Relaxed structures: Ba2ZrTiO6

Biaxial strain was applied to Ba2ZrTiO6 in the (001) plane. Positive strain is tensile. The atoms and the rest of the lattice relaxed, so that the only stress is the imposed one.

Ba2ZrTiO6 (P4/mmm), +0.75% biaxial strain in the (001) plane, relaxed in PBE (VASP):
{"group": "P4/mmm", "cell": {"a": 5.861, "c": 4.131}, "sites": [["Ba", "2e", 0, 0.5, 0.5], ["O", "1b", 0, 0, 0.5], ["O", "1d", 0.5, 0.5, 0.5], ["O", "4j", 0.2424, 0.2424, 0], ["Ti", "1a", 0, 0, 0], ["Zr", "1c", 0.5, 0.5, 0]]}

Ba2ZrTiO6 (P4/mmm), +1.5% biaxial strain in the (001) plane, relaxed in PBE (VASP):
{"group": "P4/mmm", "cell": {"a": 5.904, "c": 4.113}, "sites": [["Ba", "2e", 0, 0.5, 0.5], ["O", "1b", 0, 0, 0.5], ["O", "1d", 0.5, 0.5, 0.5], ["O", "4j", 0.2425, 0.2425, 0], ["Ti", "1a", 0, 0, 0], ["Zr", "1c", 0.5, 0.5, 0]]}

Ba2ZrTiO6 (P4/mmm), +1.5% biaxial strain in the (001) plane, other dimensions held, relaxed in PBE (VASP):
{"group": "P4/mmm", "cell": {"a": 5.904, "c": 4.15}, "sites": [["Ba", "2e", 0, 0.5, 0.5], ["O", "1b", 0, 0, 0.5], ["O", "1d", 0.5, 0.5, 0.5], ["O", "4j", 0.2425, 0.2425, 0], ["Ti", "1a", 0, 0, 0], ["Zr", "1c", 0.5, 0.5, 0]]}
